Relaxed structures: Cd2MgZn3S6

In Cd2MgZn3S6, every Cd atom was replaced by Hg or Pb. Each began in the structure of Cd2MgZn3S6, and the atoms and the lattice relaxed within its symmetry.

Cd2MgZn3S6 (Pm), relaxed in r2SCAN (VASP):
{"group": "Pm", "cell": {"a": 6.842, "b": 3.945, "c": 10.019, "beta": 103.13}, "sites": [["Cd", "1a", 0.9998, 0, 0.0056], ["Cd", "1b", 0.5044, 0.5, 0.0067], ["Mg", "1a", 0.2182, 0, 0.6566], ["S", "1a", 0.0898, 0, 0.2665], ["S", "1a", 0.3013, 0, 0.9045], ["S", "1a", 0.5352, 0, 0.5806], ["S", "1b", 0.0165, 0.5, 0.5784], ["S", "1b", 0.5891, 0.5, 0.2659], ["S", "1b", 0.7987, 0.5, 0.8967], ["Zn", "1a", 0.4494, 0, 0.3409], ["Zn", "1b", 0.7186, 0.5, 0.6571], ["Zn", "1b", 0.9457, 0.5, 0.3402]]}

Hg2MgZn3S6 (Pm), relaxed in PBEsol (VASP):
{"group": "Pm", "cell": {"a": 6.825, "b": 3.934, "c": 9.992, "beta": 103.16}, "sites": [["Hg", "1a", 0.0005, 0, 0.009], ["Hg", "1b", 0.5061, 0.5, 0.0093], ["Mg", "1a", 0.2187, 0, 0.6553], ["S", "1a", 0.0896, 0, 0.2681], ["S", "1a", 0.3008, 0, 0.9038], ["S", "1a", 0.5372, 0, 0.5799], ["S", "1b", 0.0151, 0.5, 0.5769], ["S", "1b", 0.5885, 0.5, 0.267], ["S", "1b", 0.7984, 0.5, 0.8949], ["Zn", "1a", 0.4487, 0, 0.3404], ["Zn", "1b", 0.7193, 0.5, 0.6564], ["Zn", "1b", 0.9438, 0.5, 0.339]]}

Pb2MgZn3S6 (Pm), relaxed in PBEsol (VASP):
{"group": "Pm", "cell": {"a": 6.755, "b": 3.894, "c": 10.533, "beta": 102.26}, "sites": [["Mg", "1a", 0.4227, 0, 0.648], ["Pb", "1a", 0.8896, 0, 0.0246], ["Pb", "1b", 0.3812, 0.5, 0.0327], ["S", "1a", 0.0559, 0, 0.5746], ["S", "1a", 0.2996, 0, 0.2752], ["S", "1a", 0.5036, 0, 0.8863], ["S", "1b", 0.0023, 0.5, 0.873], ["S", "1b", 0.5764, 0.5, 0.5749], ["S", "1b", 0.7969, 0.5, 0.2672], ["Zn", "1a", 0.9874, 0, 0.3477], ["Zn", "1b", 0.4942, 0.5, 0.3499], ["Zn", "1b", 0.9236, 0.5, 0.6457]]}

Pb2MgZn3S6 (Pm), held on the lattice of Cd2MgZn3S6, relaxed in r2SCAN (VASP):
{"group": "Pm", "cell": {"a": 6.843, "b": 3.945, "c": 10.02, "beta": 103.14}, "sites": [["Mg", "1a", 0.3323, 0, 0.699], ["Pb", "1a", 0.7906, 0, 0.0218], ["Pb", "1b", 0.2883, 0.5, 0.033], ["S", "1a", 0.0802, 0, 0.8694], ["S", "1a", 0.198, 0, 0.2689], ["S", "1a", 0.6359, 0, 0.584], ["S", "1b", 0.1398, 0.5, 0.5843], ["S", "1b", 0.5551, 0.5, 0.8628], ["S", "1b", 0.7049, 0.5, 0.2718], ["Zn", "1a", 0.5557, 0, 0.3455], ["Zn", "1b", 0.0666, 0.5, 0.3498], ["Zn", "1b", 0.8192, 0.5, 0.6096]]}

Pb2MgZn3S6 (Pm), held on the lattice of Cd2MgZn3S6, relaxed in PBEsol (VASP):
{"group": "Pm", "cell": {"a": 6.808, "b": 3.923, "c": 9.952, "beta": 103.18}, "sites": [["Mg", "1a", 0.3352, 0, 0.7014], ["Pb", "1a", 0.7912, 0, 0.0252], ["Pb", "1b", 0.2877, 0.5, 0.0327], ["S", "1a", 0.0768, 0, 0.8679], ["S", "1a", 0.1967, 0, 0.266], ["S", "1a", 0.6365, 0, 0.5836], ["S", "1b", 0.1405, 0.5, 0.5846], ["S", "1b", 0.5565, 0.5, 0.8621], ["S", "1b", 0.7037, 0.5, 0.2681], ["Zn", "1a", 0.5552, 0, 0.3441], ["Zn", "1b", 0.0654, 0.5, 0.3493], ["Zn", "1b", 0.8214, 0.5, 0.615]]}
